Crystal record: Ga5Sb3N6As2 (P3m1)

Ga5Sb3N6As2 was modelled from Ga5Al3N6As2 (P3m1; itself made from GaN by substitution) by replacing Al by Sb.

Method
We optimised the atoms and lattice with plane-wave PBEsol in our DFT code, keeping the symmetry. We then ran the hybrid HSE06 (VASP) on the result.

Computing times, on virtual CPUs of a shared AMD EPYC server
Method | k-points | One run
PBEsol (our DFT code) | 10×10×1 | 37 s on 1 CPU
r2SCAN-L (VASP) | 10×10×1 | not given
r2SCAN (our DFT code) | 10×10×1 | 34 s on 1 CPU
HSEsol (our DFT code) | 10×10×1 | 93 s on 6 CPUs
HSE06 (VASP) | 10×10×1 | not given
One run is the wall time to compute the 16-atom cell from scratch, at fixed geometry with those k-points, plus any analysis of its bands, orbitals and charges, which differs between methods. HSE06 (VASP) takes its exact exchange from every second k-point along each axis.

An atom moved by 1.3 Å as the cell relaxed, so its bonds may not be those that it was built with. The cell's proportions changed by 25% as it relaxed. A machine-learned potential finds that this structure, once disturbed, distorts and gains at least 47 meV per atom. PBEsol: This metal's phonons change too much with the k-mesh or smearing to give. HSE06 tends to make a metal's bands too wide and its moments too large, so a GGA is often nearer to measurement. The density of states is a broadened average over interpolated bands, and can be 20% or more from the value at the Fermi level itself. A review of the runs doubts the density of states and volume per atom from r2SCAN (our DFT code) and HSEsol (our DFT code), as this method may have relaxed the cell to another structure than the given one.

Structure
The crystal is trigonal (P3m1). Its primitive cell in POSCAR format:
Ga5Sb3N6As2
1.0
3.2689 0 0
-1.6344 2.8309 0
0 0 27.5625
N Sb Ga As
6 3 5 2
Direct
0.6667 0.3333 0.1101
0 0 0.4342
0.6667 0.3333 0.3412
0 0 0.6795
0.6667 0.3333 0.5913
0 0 0.0201
0.6667 0.3333 0.4786
0.6667 0.3333 0.7178
0 0 0.9211
0 0 0.1229
0.6667 0.3333 0.2717
0 0 0.3648
0 0 0.6017
0.6667 0.3333 0.033
0 0 0.2201
0.6667 0.3333 0.8421

Properties
Property | PBEsol | HSE06
Formation energy (eV/atom) | 0.053 | n/a
Volume per atom (Å³) | 15.94 | n/a
Density of states within 0.4 eV of E_F (states/eV per atom) | 0.26 | 0.19

It has no band gap in PBEsol, and the states at the Fermi level are mainly Sb p, As p and N p. It has none in HSEsol or HSE06 either. r2SCAN in our DFT code disagrees on the volume per atom, giving 17.48 Å³. The hybrid HSE06 in our DFT code has no result, as its relaxation didn't settle in 14 steps.

Stability
At 0 K, PBEsol finds it unstable, with imaginary vibration at the zone centre (down to 44i cm⁻¹). In PBEsol it is unstable against its elements.